Relaxed structures: In3Al2GaSb6

Biaxial strain was applied to In3Al2GaSb6 in the (0001) plane. Positive strain is tensile. The atoms and the rest of the lattice relaxed, so that the only stress is the imposed one.

In3Al2GaSb6 (P31m), relaxed in PBE0-1/3 (our DFT code):
{"group": "P31m", "cell": {"a": 7.719, "c": 7.356}, "sites": [["Al", "2b", "1/3", "2/3", 0.5129], ["Ga", "1a", 0, 0, 0.5128], ["In", "3c", 0, 0.667, 0.0099], ["Sb", "1a", 0, 0, 0.1514], ["Sb", "2b", "1/3", "2/3", 0.1505], ["Sb", "3c", 0, 0.6679, 0.6265]]}

In3Al2GaSb6 (P31m), relaxed in LDA (CP2K):
{"group": "P31m", "cell": {"a": 7.655, "c": 7.297}, "sites": [["Al", "2b", "1/3", "2/3", 0.5135], ["Ga", "1a", 0, 0, 0.5129], ["In", "3c", 0, 0.333, 0.0094], ["Sb", "1a", 0, 0, 0.1517], ["Sb", "2b", "1/3", "2/3", 0.1511], ["Sb", "3c", 0, 0.3318, 0.626]]}

In3Al2GaSb6 (P31m), -0.75% biaxial strain in the (0001) plane, relaxed in r2SCAN (our DFT code):
{"group": "P31m", "cell": {"a": 7.699, "c": 7.424}, "sites": [["Al", "2b", "1/3", "2/3", 0.5122], ["Ga", "1a", 0, 0, 0.5124], ["In", "3c", 0, 0.6671, 0.0085], ["Sb", "1a", 0, 0, 0.1533], ["Sb", "2b", "1/3", "2/3", 0.1522], ["Sb", "3c", 0, 0.668, 0.6267]]}

In3Al2GaSb6 (P31m), -0.75% biaxial strain in the (0001) plane, relaxed in PBEsol (our DFT code):
{"group": "P31m", "cell": {"a": 7.666, "c": 7.383}, "sites": [["Al", "2b", "1/3", "2/3", 0.4872], ["Ga", "1a", 0, 0, 0.4874], ["In", "3c", 0, 0.3329, 0.9917], ["Sb", "1a", 0, 0, 0.8468], ["Sb", "2b", "1/3", "2/3", 0.8482], ["Sb", "3c", 0, 0.3316, 0.3733]]}

In3Al2GaSb6 (P31m), -0.75% biaxial strain in the (0001) plane, relaxed in HSE06 (our DFT code):
{"group": "P31m", "cell": {"a": 7.695, "c": 7.411}, "sites": [["Al", "2b", "1/3", "2/3", 0.5123], ["Ga", "1a", 0, 0, 0.5123], ["In", "3c", 0, 0.6669, 0.0088], ["Sb", "1a", 0, 0, 0.1524], ["Sb", "2b", "1/3", "2/3", 0.1519], ["Sb", "3c", 0, 0.6675, 0.6268]]}

In3Al2GaSb6 (P31m), -0.75% biaxial strain in the (0001) plane, relaxed in PBE0-1/3 (our DFT code):
{"group": "P31m", "cell": {"a": 7.661, "c": 7.381}, "sites": [["Al", "2b", "1/3", "2/3", 0.4877], ["Ga", "1a", 0, 0, 0.4877], ["In", "3c", 0, 0.667, 0.9913], ["Sb", "1a", 0, 0, 0.8475], ["Sb", "2b", "1/3", "2/3", 0.8485], ["Sb", "3c", 0, 0.6679, 0.3729]]}

In3Al2GaSb6 (P31m), -0.75% biaxial strain in the (0001) plane, relaxed in LDA (CP2K):
{"group": "P31m", "cell": {"a": 7.598, "c": 7.324}, "sites": [["Al", "2b", "1/3", "2/3", 0.4873], ["Ga", "1a", 0, 0, 0.4876], ["In", "3c", 0, 0.3329, 0.9917], ["Sb", "1a", 0, 0, 0.8471], ["Sb", "2b", "1/3", "2/3", 0.8479], ["Sb", "3c", 0, 0.3319, 0.3733]]}

In3Al2GaSb6 (P31m), +0.75% biaxial strain in the (0001) plane, relaxed in r2SCAN (our DFT code):
{"group": "P31m", "cell": {"a": 7.815, "c": 7.374}, "sites": [["Al", "2b", "1/3", "2/3", 0.4865], ["Ga", "1a", 0, 0, 0.4868], ["In", "3c", 0, 0.333, 0.9893], ["Sb", "1a", 0, 0, 0.849], ["Sb", "2b", "1/3", "2/3", 0.8497], ["Sb", "3c", 0, 0.332, 0.3746]]}

In3Al2GaSb6 (P31m), +0.75% biaxial strain in the (0001) plane, relaxed in PBEsol (our DFT code):
{"group": "P31m", "cell": {"a": 7.781, "c": 7.327}, "sites": [["Al", "2b", "1/3", "2/3", 0.5144], ["Ga", "1a", 0, 0, 0.5135], ["In", "3c", 0, 0.667, 0.0106], ["Sb", "1a", 0, 0, 0.1507], ["Sb", "2b", "1/3", "2/3", 0.1499], ["Sb", "3c", 0, 0.6684, 0.6251]]}

In3Al2GaSb6 (P31m), +0.75% biaxial strain in the (0001) plane, relaxed in HSE06 (our DFT code):
{"group": "P31m", "cell": {"a": 7.811, "c": 7.363}, "sites": [["Al", "2b", "1/3", "2/3", 0.4864], ["Ga", "1a", 0, 0, 0.4869], ["In", "3c", 0, 0.3332, 0.989], ["Sb", "1a", 0, 0, 0.8499], ["Sb", "2b", "1/3", "2/3", 0.85], ["Sb", "3c", 0, 0.3325, 0.3744]]}

In3Al2GaSb6 (P31m), +0.75% biaxial strain in the (0001) plane, relaxed in PBE0-1/3 (our DFT code):
{"group": "P31m", "cell": {"a": 7.776, "c": 7.333}, "sites": [["Al", "2b", "1/3", "2/3", 0.4865], ["Ga", "1a", 0, 0, 0.4868], ["In", "3c", 0, 0.3331, 0.9891], ["Sb", "1a", 0, 0, 0.8497], ["Sb", "2b", "1/3", "2/3", 0.8505], ["Sb", "3c", 0, 0.3322, 0.3741]]}

In3Al2GaSb6 (P31m), +0.75% biaxial strain in the (0001) plane, relaxed in LDA (CP2K):
{"group": "P31m", "cell": {"a": 7.713, "c": 7.27}, "sites": [["Al", "2b", "1/3", "2/3", 0.5142], ["Ga", "1a", 0, 0, 0.5133], ["In", "3c", 0, 0.6669, 0.0106], ["Sb", "1a", 0, 0, 0.1505], ["Sb", "2b", "1/3", "2/3", 0.1501], ["Sb", "3c", 0, 0.6682, 0.6253]]}

In3Al2GaSb6 (P31m), +1.5% biaxial strain in the (0001) plane, relaxed in r2SCAN (our DFT code):
{"group": "P31m", "cell": {"a": 7.873, "c": 7.351}, "sites": [["Al", "2b", "1/3", "2/3", 0.5141], ["Ga", "1a", 0, 0, 0.5135], ["In", "3c", 0, 0.6669, 0.0117], ["Sb", "1a", 0, 0, 0.1499], ["Sb", "2b", "1/3", "2/3", 0.1494], ["Sb", "3c", 0, 0.6679, 0.6248]]}

In3Al2GaSb6 (P31m), +1.5% biaxial strain in the (0001) plane, relaxed in PBEsol (our DFT code):
{"group": "P31m", "cell": {"a": 7.839, "c": 7.3}, "sites": [["Al", "2b", "1/3", "2/3", 0.4848], ["Ga", "1a", 0, 0, 0.486], ["In", "3c", 0, 0.3331, 0.9883], ["Sb", "1a", 0, 0, 0.8505], ["Sb", "2b", "1/3", "2/3", 0.8511], ["Sb", "3c", 0, 0.3317, 0.3756]]}

In3Al2GaSb6 (P31m), +1.5% biaxial strain in the (0001) plane, relaxed in HSE06 (our DFT code):
{"group": "P31m", "cell": {"a": 7.869, "c": 7.34}, "sites": [["Al", "2b", "1/3", "2/3", 0.4859], ["Ga", "1a", 0, 0, 0.4865], ["In", "3c", 0, 0.3333, 0.988], ["Sb", "1a", 0, 0, 0.851], ["Sb", "2b", "1/3", "2/3", 0.851], ["Sb", "3c", 0, 0.3326, 0.3749]]}

In3Al2GaSb6 (P31m), +1.5% biaxial strain in the (0001) plane, relaxed in PBE0-1/3 (our DFT code):
{"group": "P31m", "cell": {"a": 7.834, "c": 7.311}, "sites": [["Al", "2b", "1/3", "2/3", 0.514], ["Ga", "1a", 0, 0, 0.5135], ["In", "3c", 0, 0.6669, 0.012], ["Sb", "1a", 0, 0, 0.1492], ["Sb", "2b", "1/3", "2/3", 0.1486], ["Sb", "3c", 0, 0.6678, 0.6254]]}

In3Al2GaSb6 (P31m), +1.5% biaxial strain in the (0001) plane, relaxed in LDA (CP2K):
{"group": "P31m", "cell": {"a": 7.77, "c": 7.244}, "sites": [["Al", "2b", "1/3", "2/3", 0.4851], ["Ga", "1a", 0, 0, 0.4863], ["In", "3c", 0, 0.3331, 0.9883], ["Sb", "1a", 0, 0, 0.8507], ["Sb", "2b", "1/3", "2/3", 0.8508], ["Sb", "3c", 0, 0.3318, 0.3754]]}

In3Al2GaSb6 (P31m), +1.5% biaxial strain in the (0001) plane, other dimensions held, relaxed in r2SCAN (our DFT code):
{"group": "P31m", "cell": {"a": 7.873, "c": 7.399}, "sites": [["Al", "2b", "1/3", "2/3", 0.5135], ["Ga", "1a", 0, 0, 0.5131], ["In", "3c", 0, 0.6669, 0.0113], ["Sb", "1a", 0, 0, 0.1504], ["Sb", "2b", "1/3", "2/3", 0.1498], ["Sb", "3c", 0, 0.6679, 0.6253]]}

In3Al2GaSb6 (P31m), +1.5% biaxial strain in the (0001) plane, other dimensions held, relaxed in PBEsol (our DFT code):
{"group": "P31m", "cell": {"a": 7.839, "c": 7.355}, "sites": [["Al", "2b", "1/3", "2/3", 0.4856], ["Ga", "1a", 0, 0, 0.4864], ["In", "3c", 0, 0.3331, 0.9889], ["Sb", "1a", 0, 0, 0.8498], ["Sb", "2b", "1/3", "2/3", 0.8506], ["Sb", "3c", 0, 0.3317, 0.3749]]}

In3Al2GaSb6 (P31m), +1.5% biaxial strain in the (0001) plane, other dimensions held, relaxed in HSE06 (our DFT code):
{"group": "P31m", "cell": {"a": 7.869, "c": 7.386}, "sites": [["Al", "2b", "1/3", "2/3", 0.4865], ["Ga", "1a", 0, 0, 0.4869], ["In", "3c", 0, 0.3333, 0.9884], ["Sb", "1a", 0, 0, 0.8505], ["Sb", "2b", "1/3", "2/3", 0.8505], ["Sb", "3c", 0, 0.3326, 0.3744]]}

In3Al2GaSb6 (P31m), +1.5% biaxial strain in the (0001) plane, other dimensions held, relaxed in PBE0-1/3 (our DFT code):
{"group": "P31m", "cell": {"a": 7.834, "c": 7.357}, "sites": [["Al", "2b", "1/3", "2/3", 0.5134], ["Ga", "1a", 0, 0, 0.5131], ["In", "3c", 0, 0.6669, 0.0116], ["Sb", "1a", 0, 0, 0.1497], ["Sb", "2b", "1/3", "2/3", 0.149], ["Sb", "3c", 0, 0.6678, 0.6259]]}

In3Al2GaSb6 (P31m), +1.5% biaxial strain in the (0001) plane, other dimensions held, relaxed in LDA (CP2K):
{"group": "P31m", "cell": {"a": 7.77, "c": 7.298}, "sites": [["Al", "2b", "1/3", "2/3", 0.4859], ["Ga", "1a", 0, 0, 0.4867], ["In", "3c", 0, 0.3331, 0.9888], ["Sb", "1a", 0, 0, 0.85], ["Sb", "2b", "1/3", "2/3", 0.8504], ["Sb", "3c", 0, 0.3319, 0.3747]]}
